Relaxed structures: InS

The crystal structure of InS was changed from Pnnm to rocksalt, P21/c, Pnma or wurtzite. The composition was held, and the atoms and the lattice relaxed within each structure's symmetry.

InS (Pnma), unstable to distortion according to a learned potential, relaxed in PBEsol:
{"group": "Pnma", "cell": {"a": 9.184, "b": 3.786, "c": 5.252}, "sites": [["In", "4c", 0.0703, 0.25, 0.1988], ["S", "4c", 0.1635, 0.75, 0.4877]]}

InS (P63mc), unstable to distortion according to a learned potential, relaxed in PBEsol:
{"group": "P6_3mc", "cell": {"a": 3.91, "c": 8.132}, "sites": [["In", "2b", "1/3", "2/3", 0.0202], ["S", "2b", "1/3", "2/3", 0.3558]]}
